Relaxed structures: Mg6CdZnO8

Biaxial strain was applied to Mg6CdZnO8 in the (010) plane. Positive strain is tensile. Indices refer to the conventional cell of the ordered crystal (P2/m). On the hexagonal axes of the simpler crystal in which Zn and Cd aren't told apart, (010) is of the type {11-20}. The atoms and the rest of the lattice relaxed, so that the only stress is the imposed one.

Mg6CdZnO8 (P2/m), relaxed in vdW-DF-C09 (SIESTA):
{"group": "P2/m", "cell": {"a": 5.281, "b": 3.043, "c": 10.14, "beta": 99.89}, "sites": [["Cd", "1e", 0.5, 0.5, 0], ["Mg", "1f", 0, 0.5, 0.5], ["Mg", "1g", 0.5, 0, 0.5], ["Mg", "2m", 0.2458, 0, 0.7443], ["Mg", "2n", 0.2516, 0.5, 0.2565], ["O", "2m", 0.1251, 0, 0.3787], ["O", "2m", 0.3705, 0, 0.1427], ["O", "2n", 0.1082, 0.5, 0.8662], ["O", "2n", 0.3722, 0.5, 0.6224], ["Zn", "1a", 0, 0, 0]]}

Mg6CdZnO8 (P2/m), +0.5% biaxial strain in the (010) plane, relaxed in r2SCAN (VASP):
{"group": "P2/m", "cell": {"a": 5.266, "b": 3.01, "c": 10.14, "beta": 99.82}, "sites": [["Cd", "1e", 0.5, 0.5, 0], ["Mg", "1f", 0, 0.5, 0.5], ["Mg", "1g", 0.5, 0, 0.5], ["Mg", "2m", 0.2457, 0, 0.7425], ["Mg", "2n", 0.2515, 0.5, 0.2579], ["O", "2m", 0.125, 0, 0.3794], ["O", "2m", 0.372, 0, 0.1449], ["O", "2n", 0.1078, 0.5, 0.8647], ["O", "2n", 0.3718, 0.5, 0.6215], ["Zn", "1a", 0, 0, 0]]}

Mg6CdZnO8 (P2/m), +0.5% biaxial strain in the (010) plane, relaxed in PBEsol (Quantum ESPRESSO):
{"group": "P2/m", "cell": {"a": 5.282, "b": 3.018, "c": 10.151, "beta": 99.86}, "sites": [["Cd", "1e", 0.5, 0.5, 0], ["Mg", "1f", 0, 0.5, 0.5], ["Mg", "1g", 0.5, 0, 0.5], ["Mg", "2m", 0.2462, 0, 0.7436], ["Mg", "2n", 0.2513, 0.5, 0.2572], ["O", "2m", 0.1248, 0, 0.379], ["O", "2m", 0.3713, 0, 0.1437], ["O", "2n", 0.1081, 0.5, 0.8659], ["O", "2n", 0.3721, 0.5, 0.6219], ["Zn", "1a", 0, 0, 0]]}

Mg6CdZnO8 (P2/m), +0.5% biaxial strain in the (010) plane, relaxed in vdW-DF-C09 (SIESTA):
{"group": "P2/m", "cell": {"a": 5.307, "b": 3.036, "c": 10.191, "beta": 99.9}, "sites": [["Cd", "1e", 0.5, 0.5, 0], ["Mg", "1f", 0, 0.5, 0.5], ["Mg", "1g", 0.5, 0, 0.5], ["Mg", "2m", 0.2462, 0, 0.7444], ["Mg", "2n", 0.251, 0.5, 0.2562], ["O", "2m", 0.1249, 0, 0.3786], ["O", "2m", 0.3705, 0, 0.1426], ["O", "2n", 0.1086, 0.5, 0.8665], ["O", "2n", 0.3723, 0.5, 0.6224], ["Zn", "1a", 0, 0, 0]]}

Mg6CdZnO8 (P2/m), +1% biaxial strain in the (010) plane, relaxed in r2SCAN (VASP):
{"group": "P2/m", "cell": {"a": 5.292, "b": 3.002, "c": 10.19, "beta": 99.82}, "sites": [["Cd", "1e", 0.5, 0.5, 0], ["Mg", "1f", 0, 0.5, 0.5], ["Mg", "1g", 0.5, 0, 0.5], ["Mg", "2m", 0.2463, 0, 0.7424], ["Mg", "2n", 0.2509, 0.5, 0.2578], ["O", "2m", 0.1246, 0, 0.3793], ["O", "2m", 0.372, 0, 0.145], ["O", "2n", 0.1083, 0.5, 0.8649], ["O", "2n", 0.372, 0.5, 0.6214], ["Zn", "1a", 0, 0, 0]]}

Mg6CdZnO8 (P2/m), +1% biaxial strain in the (010) plane, relaxed in PBEsol (Quantum ESPRESSO):
{"group": "P2/m", "cell": {"a": 5.308, "b": 3.01, "c": 10.201, "beta": 99.86}, "sites": [["Cd", "1e", 0.5, 0.5, 0], ["Mg", "1f", 0, 0.5, 0.5], ["Mg", "1g", 0.5, 0, 0.5], ["Mg", "2m", 0.2467, 0, 0.7435], ["Mg", "2n", 0.2507, 0.5, 0.257], ["O", "2m", 0.1245, 0, 0.3789], ["O", "2m", 0.3714, 0, 0.1438], ["O", "2n", 0.1085, 0.5, 0.8661], ["O", "2n", 0.3722, 0.5, 0.6218], ["Zn", "1a", 0, 0, 0]]}

Mg6CdZnO8 (P2/m), +1% biaxial strain in the (010) plane, relaxed in vdW-DF-C09 (SIESTA):
{"group": "P2/m", "cell": {"a": 5.334, "b": 3.029, "c": 10.241, "beta": 99.9}, "sites": [["Cd", "1e", 0.5, 0.5, 0], ["Mg", "1f", 0, 0.5, 0.5], ["Mg", "1g", 0.5, 0, 0.5], ["Mg", "2m", 0.2468, 0, 0.7444], ["Mg", "2n", 0.2501, 0.5, 0.256], ["O", "2m", 0.1245, 0, 0.3785], ["O", "2m", 0.3701, 0, 0.1425], ["O", "2n", 0.1092, 0.5, 0.8667], ["O", "2n", 0.3726, 0.5, 0.6224], ["Zn", "1a", 0, 0, 0]]}

Mg6CdZnO8 (P2/m), +1.5% biaxial strain in the (010) plane, relaxed in r2SCAN (VASP):
{"group": "P2/m", "cell": {"a": 5.318, "b": 2.995, "c": 10.241, "beta": 99.82}, "sites": [["Cd", "1e", 0.5, 0.5, 0], ["Mg", "1f", 0, 0.5, 0.5], ["Mg", "1g", 0.5, 0, 0.5], ["Mg", "2m", 0.2468, 0, 0.7424], ["Mg", "2n", 0.2502, 0.5, 0.2576], ["O", "2m", 0.1243, 0, 0.3792], ["O", "2m", 0.3719, 0, 0.145], ["O", "2n", 0.1088, 0.5, 0.8651], ["O", "2n", 0.3721, 0.5, 0.6213], ["Zn", "1a", 0, 0, 0]]}

Mg6CdZnO8 (P2/m), +1.5% biaxial strain in the (010) plane, relaxed in PBEsol (Quantum ESPRESSO):
{"group": "P2/m", "cell": {"a": 5.334, "b": 3.003, "c": 10.252, "beta": 99.86}, "sites": [["Cd", "1e", 0.5, 0.5, 0], ["Mg", "1f", 0, 0.5, 0.5], ["Mg", "1g", 0.5, 0, 0.5], ["Mg", "2m", 0.2473, 0, 0.7434], ["Mg", "2n", 0.25, 0.5, 0.2569], ["O", "2m", 0.1242, 0, 0.3788], ["O", "2m", 0.3716, 0, 0.1439], ["O", "2n", 0.1089, 0.5, 0.8663], ["O", "2n", 0.3722, 0.5, 0.6217], ["Zn", "1a", 0, 0, 0]]}

Mg6CdZnO8 (P2/m), +1.5% biaxial strain in the (010) plane, relaxed in vdW-DF-C09 (SIESTA):
{"group": "P2/m", "cell": {"a": 5.36, "b": 3.021, "c": 10.292, "beta": 99.9}, "sites": [["Cd", "1e", 0.5, 0.5, 0], ["Mg", "1f", 0, 0.5, 0.5], ["Mg", "1g", 0.5, 0, 0.5], ["Mg", "2m", 0.2475, 0, 0.7443], ["Mg", "2n", 0.2492, 0.5, 0.2559], ["O", "2m", 0.1241, 0, 0.3785], ["O", "2m", 0.3698, 0, 0.1425], ["O", "2n", 0.1099, 0.5, 0.8668], ["O", "2n", 0.3728, 0.5, 0.6224], ["Zn", "1a", 0, 0, 0]]}

Mg6CdZnO8 (P2/m), +1.5% biaxial strain in the (010) plane, other dimensions held, relaxed in r2SCAN (VASP):
{"group": "P2/m", "cell": {"a": 5.318, "b": 3.018, "c": 10.241, "beta": 99.82}, "sites": [["Cd", "1e", 0.5, 0.5, 0], ["Mg", "1f", 0, 0.5, 0.5], ["Mg", "1g", 0.5, 0, 0.5], ["Mg", "2m", 0.2463, 0, 0.7424], ["Mg", "2n", 0.2508, 0.5, 0.2574], ["O", "2m", 0.1246, 0, 0.3792], ["O", "2m", 0.3722, 0, 0.1448], ["O", "2n", 0.1084, 0.5, 0.8652], ["O", "2n", 0.3719, 0.5, 0.6214], ["Zn", "1a", 0, 0, 0]]}

Mg6CdZnO8 (P2/m), +1.5% biaxial strain in the (010) plane, other dimensions held, relaxed in PBEsol (Quantum ESPRESSO):
{"group": "P2/m", "cell": {"a": 5.334, "b": 3.027, "c": 10.252, "beta": 99.86}, "sites": [["Cd", "1e", 0.5, 0.5, 0], ["Mg", "1f", 0, 0.5, 0.5], ["Mg", "1g", 0.5, 0, 0.5], ["Mg", "2m", 0.2467, 0, 0.7435], ["Mg", "2n", 0.2506, 0.5, 0.2567], ["O", "2m", 0.1244, 0, 0.3787], ["O", "2m", 0.3717, 0, 0.1436], ["O", "2n", 0.1086, 0.5, 0.8664], ["O", "2n", 0.3721, 0.5, 0.6219], ["Zn", "1a", 0, 0, 0]]}

Mg6CdZnO8 (P2/m), +1.5% biaxial strain in the (010) plane, other dimensions held, relaxed in vdW-DF-C09 (SIESTA):
{"group": "P2/m", "cell": {"a": 5.36, "b": 3.043, "c": 10.292, "beta": 99.9}, "sites": [["Cd", "1e", 0.5, 0.5, 0], ["Mg", "1f", 0, 0.5, 0.5], ["Mg", "1g", 0.5, 0, 0.5], ["Mg", "2m", 0.2469, 0, 0.7443], ["Mg", "2n", 0.2498, 0.5, 0.2558], ["O", "2m", 0.1244, 0, 0.3784], ["O", "2m", 0.37, 0, 0.1422], ["O", "2n", 0.1095, 0.5, 0.8668], ["O", "2n", 0.3726, 0.5, 0.6225], ["Zn", "1a", 0, 0, 0]]}
